Relaxed structures: Zn2SiO4

In Zn2SiO4, one Zn atom in 8 was replaced by Ni, Ge or Bi. All runs used one cell of 28 atoms, in which the atoms and the lattice relaxed.

Zn2SiO4 (I-42d), relaxed in r2SCAN+rVV10:
{"group": "I-42d", "cell": {"a": 6.992, "c": 6.423}, "sites": [["O", "16e", 0.0142, 0.6939, 0.3917], ["Si", "4a", 0, 0, 0], ["Zn", "8d", 0.1567, 0.25, 0.625]]}

Ni substituting for Zn in Zn2SiO4 (I-42d), 1 in 8, spin-polarized, relaxed in r2SCAN:
28
Lattice="-0.0297 0 6.5031 -6.9909 0 0.0329 0 -6.9691 0" pbc="T T T"
Si -6.972 -0.001 0.041
O -1.37 -3.591 0.703
Zn -2.437 -5.234 0.788
O -5.665 -3.398 0.783
Zn -4.581 -1.75 0.844
O -1.355 -6.87 0.9
O -5.643 -0.123 0.982
Si -0.04 -3.495 1.65
O -3.584 -4.848 2.331
O -3.374 -2.143 2.33
Zn -1.759 -1.043 2.447
Zn -5.254 -5.869 2.463
O -6.924 -4.848 2.596
O -0.144 -2.143 2.564
Si -3.478 -3.495 3.244
O -4.866 -0.123 3.945
O -2.163 -6.87 3.993
Zn -1.081 -5.234 4.106
O -4.844 -3.398 4.143
Zn -5.928 -1.75 4.083
O -2.148 -3.591 4.191
Si -3.537 -0.001 4.886
O -6.869 -5.612 5.642
O -0.107 -1.352 5.583
Ni -5.269 -4.466 5.715
Zn -1.774 -2.385 5.698
O -3.669 -5.612 5.788
O -3.441 -1.352 5.814

Ni substituting for Zn in Zn2SiO4 (I-42d), 1 in 8, spin-polarized, relaxed in PBEsol:
28
Lattice="-0.0374 0 6.4856 -7.0019 0 0.041 0 -6.9606 0" pbc="T T T"
Si -6.985 -6.957 0.056
O -1.399 -3.581 0.71
Zn -2.449 -5.23 0.784
O -5.689 -3.398 0.758
Zn -4.595 -1.762 0.835
O -1.367 -6.861 0.91
O -5.64 -0.13 0.986
Si -0.05 -3.495 1.642
O -3.6 -4.852 2.326
O -3.393 -2.133 2.328
Zn -1.764 -1.056 2.442
Zn -5.265 -5.867 2.463
O -6.931 -4.852 2.6
O -0.136 -2.133 2.557
Si -3.479 -3.495 3.243
O -4.89 -0.13 3.94
O -2.162 -6.861 3.975
Zn -1.08 -5.23 4.1
Zn -5.936 -1.762 4.091
O -2.13 -3.581 4.174
O -4.842 -3.398 4.167
Si -3.546 -6.957 4.869
O -0.12 -1.348 5.562
O -6.896 -5.577 5.657
Ni -5.284 -4.462 5.706
Zn -1.783 -2.376 5.685
O -3.672 -5.577 5.754
O -3.446 -1.348 5.809

Ni substituting for Zn in Zn2SiO4 (I-42d), 1 in 8, spin-polarized, relaxed in r2SCAN+rVV10:
28
Lattice="-0.0301 0 6.4932 -6.9672 0 0.0333 0 -6.9409 0" pbc="T T T"
Si -6.946 -0.001 0.041
O -1.372 -3.569 0.703
Zn -2.427 -5.213 0.783
O -5.638 -3.395 0.792
Zn -4.568 -1.745 0.845
O -1.358 -6.851 0.891
O -5.617 -0.115 0.98
Si -0.042 -3.482 1.649
O -3.56 -4.838 2.331
O -3.368 -2.127 2.33
Zn -1.753 -1.036 2.443
Zn -5.237 -5.839 2.46
O -6.913 -4.838 2.589
O -0.138 -2.127 2.557
Si -3.464 -3.482 3.238
O -4.857 -0.115 3.94
O -2.148 -6.851 3.995
Zn -1.079 -5.213 4.104
O -4.835 -3.395 4.128
Zn -5.905 -1.745 4.075
O -2.134 -3.569 4.184
Si -3.527 -0.001 4.878
O -6.851 -5.581 5.638
O -0.095 -1.354 5.578
Ni -5.252 -4.444 5.707
Zn -1.768 -2.369 5.69
O -3.652 -5.581 5.775
O -3.441 -1.354 5.801

Ge substituting for Zn in Zn2SiO4 (I-42d), 1 in 8, relaxed in r2SCAN:
28
Lattice="-0.0371 0 6.4081 -7.1422 0 0.0392 0 -7.1016 0" pbc="T T T"
Si -0.076 -0.028 0.018
O -5.818 -3.338 0.737
O -1.373 -3.648 0.758
Zn -4.697 -1.706 0.785
Zn -2.368 -5.359 0.873
O -5.791 -0.067 0.894
O -1.359 -7.045 1.019
Si -7.148 -3.523 1.694
O -3.485 -2.184 2.243
O -3.729 -4.896 2.281
Zn -5.371 -5.99 2.432
Zn -1.799 -1.212 2.413
O -7.012 -4.896 2.584
O -0.114 -2.184 2.583
Si -3.593 -3.523 3.171
O -2.24 -7.045 3.807
Zn -1.231 -5.359 3.952
O -4.95 -0.067 3.971
O -2.226 -3.648 4.068
O -4.923 -3.338 4.127
Zn -6.044 -1.706 4.08
Si -3.523 -0.028 4.807
O -0.185 -5.777 5.525
O -0.181 -1.387 5.512
Ge -5.389 -4.704 5.636
Zn -1.818 -2.496 5.617
O -3.451 -5.777 5.709
O -3.455 -1.387 5.722

Ge substituting for Zn in Zn2SiO4 (I-42d), 1 in 8, relaxed in PBEsol:
28
Lattice="-0.0447 0 6.4177 -7.1432 0 0.0478 0 -7.0845 0" pbc="T T T"
Si -0.071 -0.029 0.017
O -1.379 -3.639 0.755
O -5.805 -3.34 0.77
Zn -4.703 -1.709 0.79
Zn -2.37 -5.341 0.878
O -5.777 -0.058 0.9
O -1.368 -7.024 1.012
Si -7.152 -3.513 1.712
O -3.48 -2.164 2.245
O -3.722 -4.898 2.284
Zn -5.374 -5.965 2.442
Zn -1.803 -1.197 2.419
O -7.026 -4.898 2.601
O -0.125 -2.164 2.592
Si -3.597 -3.513 3.173
O -2.237 -7.024 3.825
Zn -1.235 -5.341 3.959
O -4.971 -0.058 3.985
O -2.226 -3.639 4.082
O -4.944 -3.34 4.115
Zn -6.046 -1.709 4.095
Si -3.534 -0.029 4.821
O -0.17 -5.752 5.526
O -0.179 -1.398 5.521
Zn -1.825 -2.487 5.627
O -3.48 -5.752 5.729
Ge -5.397 -4.72 5.651
O -3.47 -1.398 5.733

Ge substituting for Zn in Zn2SiO4 (I-42d), 1 in 8, relaxed in r2SCAN+rVV10:
28
Lattice="-0.0353 0 6.376 -7.1288 0 0.0371 0 -7.0791 0" pbc="T T T"
Si -0.082 -0.024 0.02
O -5.807 -3.335 0.713
O -1.381 -3.626 0.764
Zn -4.695 -1.7 0.774
Zn -2.359 -5.344 0.874
O -5.779 -0.064 0.883
O -1.363 -7.031 1.021
Si -7.131 -3.513 1.679
O -3.496 -2.171 2.236
O -3.723 -4.885 2.271
Zn -5.36 -5.976 2.419
Zn -1.795 -1.23 2.4
O -6.997 -4.885 2.566
O -0.095 -2.171 2.564
Si -3.588 -3.513 3.158
O -2.228 -7.031 3.78
Zn -1.232 -5.344 3.926
O -2.21 -3.626 4.036
O -4.941 -0.064 3.955
O -4.912 -3.335 4.125
Zn -6.024 -1.7 4.063
Si -3.509 -0.024 4.781
O -0.204 -5.743 5.51
O -0.18 -1.382 5.482
Ge -5.377 -4.7 5.607
Zn -1.813 -2.487 5.588
O -3.422 -5.743 5.667
O -3.446 -1.382 5.695

Bi substituting for Zn in Zn2SiO4 (I-42d), 1 in 8, relaxed in r2SCAN:
28
Lattice="-0.0906 0 6.374 -7.2017 0 0.0963 0 -7.299 0" pbc="T T T"
Si -0.109 -0.087 0.038
O -1.374 -3.794 0.736
O -5.943 -3.271 0.838
Zn -4.728 -1.721 0.818
Zn -2.36 -5.51 0.929
O -5.855 -0.083 0.933
O -1.366 -7.228 1.055
Si -0.045 -3.584 1.684
O -3.446 -2.271 2.188
O -3.774 -4.986 2.284
Zn -1.834 -1.222 2.414
Zn -5.435 -6.109 2.462
O -7.096 -4.986 2.641
O -0.223 -2.271 2.64
Si -3.624 -3.584 3.145
O -2.303 -7.228 3.773
Zn -1.309 -5.51 3.899
O -5.015 -0.083 3.992
O -2.295 -3.794 4.093
O -4.927 -3.271 4.087
Zn -6.143 -1.721 4.106
Si -3.56 -0.087 4.791
O -0.27 -6.044 5.482
O -0.273 -1.427 5.48
Bi -5.481 -4.945 5.649
Zn -1.88 -2.597 5.601
O -3.489 -6.044 5.721
O -3.487 -1.427 5.722

Bi substituting for Zn in Zn2SiO4 (I-42d), 1 in 8, relaxed in PBEsol:
28
Lattice="-0.084 0 6.3799 -7.232 0 0.0884 0 -7.2552 0" pbc="T T T"
Si -0.108 -0.081 0.023
O -1.362 -3.772 0.736
O -5.925 -3.296 0.846
Zn -4.755 -1.703 0.814
Zn -2.351 -5.475 0.945
O -5.862 -0.044 0.896
O -1.368 -7.185 1.05
Si -0.028 -3.567 1.692
O -3.478 -2.231 2.199
O -3.798 -4.966 2.252
Zn -1.839 -1.223 2.415
Zn -5.456 -6.079 2.459
O -0.201 -2.231 2.63
O -7.113 -4.966 2.666
Si -3.651 -3.567 3.137
O -2.311 -7.185 3.779
Zn -1.328 -5.475 3.884
O -5.049 -0.044 4.022
O -2.317 -3.772 4.093
O -4.986 -3.296 4.072
Zn -6.157 -1.703 4.104
Si -3.571 -0.081 4.806
O -0.269 -5.99 5.46
O -0.255 -1.441 5.487
Bi -5.498 -4.933 5.649
Zn -1.881 -2.582 5.605
O -3.494 -5.99 5.749
O -3.508 -1.441 5.722

Bi substituting for Zn in Zn2SiO4 (I-42d), 1 in 8, relaxed in r2SCAN+rVV10:
28
Lattice="-0.0919 0 6.3422 -7.1849 0 0.0975 0 -7.2844 0" pbc="T T T"
Si -0.112 -0.085 0.039
O -1.378 -3.785 0.736
O -5.929 -3.265 0.826
Zn -4.72 -1.715 0.81
Zn -2.352 -5.501 0.931
O -5.838 -0.079 0.925
O -1.367 -7.216 1.057
Si -0.044 -3.578 1.675
O -3.445 -2.265 2.177
O -3.769 -4.98 2.274
Zn -1.831 -1.231 2.403
Zn -5.423 -6.101 2.451
O -7.077 -4.98 2.629
O -0.216 -2.265 2.628
Si -3.618 -3.578 3.131
O -2.295 -7.216 3.748
Zn -1.31 -5.501 3.874
O -5.008 -0.079 3.978
O -2.284 -3.785 4.069
O -4.917 -3.265 4.077
Zn -6.126 -1.715 4.093
Si -3.549 -0.085 4.767
O -0.282 -6.024 5.459
O -0.276 -1.424 5.451
Bi -5.469 -4.94 5.623
Zn -1.877 -2.593 5.574
O -3.472 -6.024 5.688
O -3.477 -1.424 5.696
